Computed properties of Ge4SnSiN8 (R3m)

This crystal was modelled from Ge2SiN4 (R3m; itself made from Ge3N4 by substitution) by replacing 50% of the Si by Sn in an ordered pattern.

Method
The geometry is from PBEsol (our DFT code, 420 eV cutoff) under symmetry constraints. Single-point runs followed with the hybrid HSE06@PBE (GPAW). Values from the machine-learned potential PET-OMat-S follow a separate relaxation.

Computing times, on virtual CPUs of a shared Intel Xeon (Granite Rapids) server
Method | k-points | One run
PBEsol (our DFT code) | 5×5×5 | 65 s on 1 CPU
r2SCAN (our DFT code) | 5×5×5 | 42 s on 1 CPU
HSE06@PBE (GPAW) | 3×3×3 | not given
PET-OMat-S | n/a | under 1 s on 1 CPU
One run is the wall time to compute the 14-atom cell from scratch, at fixed geometry with those k-points, plus any analysis of its bands, orbitals and charges, which differs between methods.

Structure
The crystal is trigonal, R3m (No. 160, hexagonal axes), with a = 5.852 Å, c = 14.455 Å. Its sites are N 9b (0.3334, 0.1667, 0.0362), 3a (0, 0, 0.3680), 9b (0.1603, 0.3207, 0.2158), 3a (0, 0, 0.8776); Sn 3a (0, 0, 0.1242); Si 3a (0, 0, 0.7468); Ge 9b (0.3328, 0.1664, 0.2915), 3a (0, 0, 0.5028).

Stability
At 0 K, PBEsol finds no imaginary vibration at the zone centre. Its PBEsol energy of mixing from Ge2SiN4 and Ge2SnN4 in the R3m structure is +55 meV/atom.

Properties
Property | Method and value
Band gap (eV) | PBEsol gives 1.51, HSE06@PBE gives 2.73
Formation energy (eV/atom) | PBEsol gives −0.140, PET-OMat-S gives −0.034
Volume per atom (Å³) | PBEsol gives 10.21, PET-OMat-S gives 10.48
Mean static permittivity | PBEsol gives 16.8
Bulk modulus (GPa) | PBEsol gives 231, PET-OMat-S gives 209

In PBEsol the gap is direct; the valence edge is mainly N p. Local-orbital vdW-DF-C09 in the program SIESTA disagrees on the formation energy, giving −0.299 eV/atom.